Hexagonal Pt3N from first principles

This crystal was modelled from Ni3N (P6322) by replacing Ni by Pt.

How was it computed?
The geometry is from PBEsol (VASP, 520 eV cutoff) under symmetry constraints. Values from the machine-learned potential PET-OMat-S and r2SCAN (VASP) follow a separate relaxation.

Computing times, on virtual CPUs of a shared Intel Xeon server
Method | k-points | One run
PBEsol (VASP) | 9×9×9 | 88 s on 1 CPU
r2SCAN (VASP) | 9×9×9 | 2.7 min on 4 CPUs
HSE06 (VASP) | 5×5×5 | 13 min on 16 CPUs
PET-OMat-S | n/a | under 1 s on 1 CPU
One run is the wall time to compute the 8-atom cell from scratch, at fixed geometry with those k-points, plus any analysis of its bands, orbitals and charges, which differs between methods.

A machine-learned potential finds that this structure, once disturbed, distorts and gains at least 349 meV per atom. The density of states is a broadened average over interpolated bands, and can be 20% or more from the value at the Fermi level itself.

What does the calculation predict?
Property | Method and value
Formation energy (eV/atom) | PBEsol gives 0.649, PET-OMat-S gives 0.676, r2SCAN gives 0.687
Volume per atom (Å³) | PBEsol gives 13.44, PET-OMat-S gives 13.98, r2SCAN gives 13.76
Bulk modulus (GPa) | PBEsol gives 262, PET-OMat-S gives 217
Density of states at E_F (states/eV per atom) | PBEsol gives 0.44, r2SCAN gives 0.42
Shear modulus (GPa) | PBEsol gives 28, PET-OMat-S gives 22
Debye temperature from elasticity (K) | PBEsol gives 175, PET-OMat-S gives 157
Highest phonon at Γ (cm⁻¹) | PBEsol gives 377, PET-OMat-S gives 368

It has no band gap in PBEsol, and the states at the Fermi level are mainly Pt d.

What is known of its stability?
At 0 K, PBEsol finds no imaginary vibration at the zone centre, though PET-OMat-S finds a vibration that is very soft or unstable. In PBEsol it is unstable against its elements.

Where are the atoms?
The crystal is hexagonal (P6322). Its primitive cell in extended XYZ format, in Å:
8
Lattice="5.182 0 0 -2.591 4.4877 0 0 0 4.6223" pbc="T T T"
N 2.591 1.496 3.467
N 0 2.992 1.156
Pt -1.769 3.064 2.311
Pt -0.822 1.424 0
Pt 1.769 3.064 0
Pt 3.538 0 2.311
Pt 0.822 1.424 2.311
Pt 1.644 0 0